Relaxed structures: Mg3Al13

One point defect at a time was put into Mg3Al13: Al-on-Mg antisite (next to 11 Al and 1 Mg); Al vacancy (site 7 of 7). The perfect cell has 32 atoms. Its lattice was held, and the atoms relaxed.

A neutral Al-on-Mg antisite (next to 11 Al and 1 Mg) in Mg3Al13 (Amm2), 32-atom cell, relaxed in r2SCAN:
32
Lattice="0 0 -8.1489 0 -8.1737 0 -8.161 -4.0869 -4.0745" pbc="T T T"
Al -8.142 -8.174 -12.189
Al -8.156 -10.172 -10.157
Al -6.102 -8.174 -10.163
Al -8.156 -6.176 -10.157
Al -4.088 -10.166 -10.143
Al -4.088 -6.181 -10.143
Mg -6.093 -4.087 -10.134
Al -6.094 -10.21 -8.089
Mg -8.148 -8.174 -8.114
Al -4.1 -8.174 -8.121
Al -6.094 -6.137 -8.089
Al -2.07 -6.115 -8.108
Al -8.157 -4.087 -8.071
Al -4.084 -4.087 -8.063
Al -2.07 -2.058 -8.108
Al -8.137 -10.224 -6.078
Al -6.091 -8.174 -6.062
Mg -2.045 -8.174 -6.063
Al -8.137 -6.123 -6.078
Al -4.094 -6.119 -6.072
Al -6.095 -4.087 -6.092
Al -2.061 -4.087 -6.087
Al -4.094 -2.054 -6.072
Al -6.098 -10.175 -4.06
Al -6.098 -6.172 -4.06
Mg -8.153 -4.087 -4.071
Al -4.089 -4.087 -4.087
Al -4.097 -8.174 -4.026
Al -2.068 -6.149 -4.035
Al -2.068 -2.025 -4.035
Al -2.068 -8.174 -2.01
Mg -2.086 -4.087 -1.989

A neutral Al-on-Mg antisite (next to 11 Al and 1 Mg) in Mg3Al13 (Amm2), 32-atom cell, relaxed in PBEsol:
32
Lattice="0 0 -8.1771 0 -8.197 0 -8.2012 -4.0985 -4.0885" pbc="T T T"
Al -8.183 -8.197 -12.23
Al -8.197 -10.203 -10.192
Al -4.107 -10.198 -10.177
Al -6.133 -8.197 -10.2
Al -8.197 -6.191 -10.192
Al -4.107 -6.196 -10.177
Mg -6.123 -4.099 -10.169
Al -4.121 -8.197 -8.15
Al -6.122 -10.24 -8.117
Mg -8.187 -8.197 -8.143
Al -6.122 -6.154 -8.117
Al -2.081 -6.133 -8.137
Al -8.198 -4.099 -8.099
Al -4.103 -4.099 -8.094
Al -2.081 -2.064 -8.137
Al -8.178 -10.253 -6.099
Al -6.119 -8.197 -6.083
Mg -2.06 -8.197 -6.083
Al -8.178 -6.141 -6.099
Al -4.114 -6.134 -6.093
Al -6.125 -4.099 -6.113
Al -2.069 -4.099 -6.11
Al -4.114 -2.063 -6.093
Al -6.128 -10.204 -4.073
Al -6.128 -6.19 -4.073
Mg -8.195 -4.099 -4.085
Al -4.109 -4.099 -4.098
Al -4.118 -8.197 -4.038
Al -2.077 -6.165 -4.048
Al -2.077 -2.032 -4.048
Al -2.077 -8.197 -2.018
Mg -2.093 -4.099 -1.997

A neutral Al vacancy (site 7 of 7) in Mg3Al13 (Amm2), 32-atom cell, relaxed in r2SCAN:
31
Lattice="0 0 -8.1489 0 -8.1737 0 -8.161 -4.0869 -4.0745" pbc="T T T"
Al -6.107 -8.095 -10.253
Al -8.138 -10.194 -10.162
Al -4.059 -6.187 -10.152
Mg -6.075 -4.144 -10.166
Al -4.099 -10.175 -10.132
Al -8.154 -12.243 -8.094
Al -6.093 -10.231 -8.107
Mg -8.134 -8.187 -8.131
Al -4.112 -8.181 -8.146
Al -6.084 -6.12 -8.115
Al -2.062 -6.126 -8.117
Al -4.078 -4.082 -8.073
Al -0.047 -4.069 -8.067
Al -2.075 -2.061 -8.112
Al -8.136 -10.256 -6.069
Mg -2.064 -8.174 -6.077
Al -4.046 -6.073 -6.064
Al -6.087 -4.138 -6.075
Al -2.067 -4.083 -6.08
Al -4.101 -2.073 -6.069
Al -0.048 -2.087 -6.058
Mg -6.1 -8.074 -5.959
Mg -8.125 -4.146 -4.07
Al -4.084 -4.094 -4.093
Al -6.09 -10.21 -4.037
Al -4.043 -8.169 -3.976
Al -2.06 -6.149 -4.037
Al -2.084 -2.03 -4.039
Al -2.055 -8.171 -1.994
Mg -2.079 -4.091 -1.996
Al -0.055 -1.996 -2.046

A neutral Al vacancy (site 7 of 7) in Mg3Al13 (Amm2), 32-atom cell, relaxed in PBEsol:
31
Lattice="0 0 -8.1771 0 -8.197 0 -8.2012 -4.0985 -4.0885" pbc="T T T"
Al -6.14 -8.103 -10.304
Al -8.174 -10.221 -10.203
Al -4.124 -10.202 -10.17
Al -4.081 -6.204 -10.195
Mg -6.105 -4.165 -10.209
Mg -8.168 -8.21 -8.158
Al -4.137 -8.203 -8.174
Al -8.192 -12.282 -8.122
Al -6.122 -10.263 -8.135
Al -6.111 -6.138 -8.143
Al -2.073 -6.143 -8.145
Al -4.1 -4.098 -8.101
Al -0.047 -4.069 -8.099
Al -2.095 -2.066 -8.142
Al -8.172 -10.285 -6.085
Mg -2.074 -8.198 -6.1
Al -4.068 -6.092 -6.075
Al -6.117 -4.161 -6.089
Al -2.076 -4.094 -6.101
Al -4.126 -2.08 -6.087
Al -0.046 -2.092 -6.081
Mg -6.13 -8.082 -5.964
Al -6.119 -10.241 -4.051
Al -2.062 -6.168 -4.052
Mg -8.16 -4.167 -4.082
Al -4.108 -4.113 -4.106
Al -2.097 -2.036 -4.053
Al -4.063 -8.185 -3.992
Al -2.063 -8.195 -2
Mg -2.091 -4.103 -2.004
Al -0.053 -2.005 -2.047
